Crystal record: Y5Co2In4 (Pbam)

The starting structure is that of Dy5Pt2In4 (Pbam), with Pt replaced by Co, and Dy replaced by Y.

Method
VASP relaxed the atoms and the lattice in PBE, with PBE PAW potentials (Co, Y_sv, In_d), a 520 eV cutoff, Gaussian smearing of 0.1 eV and 3×2×7 k-points along the computed cell's own vectors. The spins are collinear and spin–orbit coupling is left out, so no moment has an orbital part. An atom's moment is the part within a sphere round it, so the atoms' moments needn't add up to the cell's.

Computing times, on virtual CPUs of a shared Intel Xeon server
Method | k-points | Work | Runs | Total CPU time
PBE (VASP) | 3×2×7 | 1 cell of 22 atoms, relaxed | 4 | 22 h
A total includes any relaxation, mostly from another method's geometry, and further runs for band edges, spin states, other properties or references, whose cells and meshes can differ.

The PBE formation energy is against the pure elements, each relaxed by the same method, and has no fitted corrections. In a test on known compounds, such values lay typically 0.05 eV per atom from measured enthalpies, and over 0.18 in one case of ten. It doesn't show whether the crystal is stable against other compounds.

Results
Property | Method and value
Net spin moment of the 22-atom cell | PBE gives 0.00 μB
Formation energy | PBE gives −0.447 eV/atom
Volume | PBE gives 23.41 Å³ per atom

In PBE the state given has no atom with a moment of 0.1 μB or more, and no gap or one of under 0.1 eV. Its spins started with sizes of 2.5 μB on Co. The crystal was first relaxed from a start with parallel spins, and two other patterns of signs were then tried at that geometry. Both ended with much the same moments as the first. An order that wasn't tried may lie lower. The relaxation kept the symmetry of the atoms and their starting spins. Any distortions of under 0.02 Å were then averaged out.

Structure
The crystal is orthorhombic, Pbam (No. 55), with a = 7.982 Å, b = 17.998 Å, c = 3.585 Å. These and the sites are of the conventional cell, and the computed one has 22 atoms.

Element | Site | Position | Spin moment in PBE (μB)
Co | 4h | 0.0182, 0.3045, 1/2 | 0.00
Y | 4g | 0.1159, 0.4097, 0 | 0.00
Y | 4g | 0.2475, 0.2216, 0 | 0.00
Y | 2a | 0, 0, 0 | 0.00
In | 4h | 0.4314, 0.3478, 1/2 | 0.00
In | 4h | 0.2950, 0.0695, 1/2 | 0.00